Relaxed structures: Sn3GeTe4

One point defect at a time was put into Sn3GeTe4: Ge vacancy; O interstitial. The perfect cell has 32 atoms. Its lattice was held, and the atoms relaxed.

A neutral Ge vacancy in Sn3GeTe4 (R3m), 32-atom cell, relaxed in PBEsol (Quantum ESPRESSO):
{"group": "R3m", "cell": {"a": 17.566, "c": 10.853}, "sites": [["Ge", "9b", 0.1692, 0.3385, 0.3334], ["Sn", "9b", 0.0827, 0.1655, 0.68], ["Sn", "9b", 0.1639, 0.082, 0.339], ["Sn", "18c", 0.0864, 0.4185, 0.6753], ["Te", "3a", 0, 0, 0.515], ["Te", "9b", 0.0003, 0.5001, 0.5139], ["Te", "9b", 0.0876, 0.1753, 0.1877], ["Te", "9b", 0.1747, 0.0873, 0.838], ["Te", "18c", 0.0851, 0.4156, 0.1841]]}

A neutral O interstitial in Sn3GeTe4 (R3m), 32-atom cell, relaxed in PBEsol (Quantum ESPRESSO):
{"group": "R3m", "cell": {"a": 17.566, "c": 10.853}, "sites": [["Ge", "3a", 0, 0, 0.0046], ["Ge", "9b", 0.1743, 0.3486, 0.3179], ["O", "3a", 0, 0, 0.2583], ["Sn", "9b", 0.086, 0.1721, 0.6871], ["Sn", "9b", 0.1372, 0.0686, 0.3248], ["Sn", "18c", 0.0777, 0.4092, 0.6712], ["Te", "3a", 0, 0, 0.5462], ["Te", "9b", 0.0973, 0.1946, 0.1798], ["Te", "9b", 0.1606, 0.0803, 0.8631], ["Te", "9b", 0.1691, 0.3382, 0.8491], ["Te", "18c", 0.0903, 0.4232, 0.1808]]}
